Relaxed structures: NaPF6

One point defect at a time was put into NaPF6: Na vacancy; P vacancy. The perfect cell has 32 atoms. Its lattice was held, and the atoms relaxed.

NaPF6 (R-3), relaxed in PBEsol (GPAW):
{"group": "R-3", "cell": {"a": 5.172, "c": 13.763}, "sites": [["F", "18f", 0.0184, 0.7518, 0.0685], ["Na", "3b", 0, 0, 0.5], ["P", "3a", 0, 0, 0]]}

A neutral Na vacancy in NaPF6 (R-3), 32-atom cell, spin-polarized, relaxed in PBEsol (GPAW):
{"group": "R-3", "cell": {"a": 10.344, "c": 13.763}, "sites": [["F", "18f", 0.006, 0.6291, 0.9281], ["F", "18f", 0.0093, 0.1333, 0.9315], ["F", "18f", 0.0315, 0.2048, 0.2675], ["F", "18f", 0.0391, 0.8338, 0.4006], ["Na", "9d", 0, 0.5, 0.5], ["P", "3a", 0, 0, 0], ["P", "9e", 0, 0.5, 0]]}

A neutral P vacancy in NaPF6 (R-3), 32-atom cell, spin-polarized, relaxed in PBEsol (GPAW):
{"group": "R-3", "cell": {"a": 10.344, "c": 13.763}, "sites": [["F", "18f", 0.0132, 0.6335, 0.9297], ["F", "18f", 0.0164, 0.8984, 0.0931], ["F", "18f", 0.0291, 0.2099, 0.2676], ["F", "18f", 0.0426, 0.8431, 0.4017], ["Na", "3b", 0, 0, 0.5], ["Na", "9d", 0, 0.5, 0.5], ["P", "9e", 0, 0.5, 0]]}
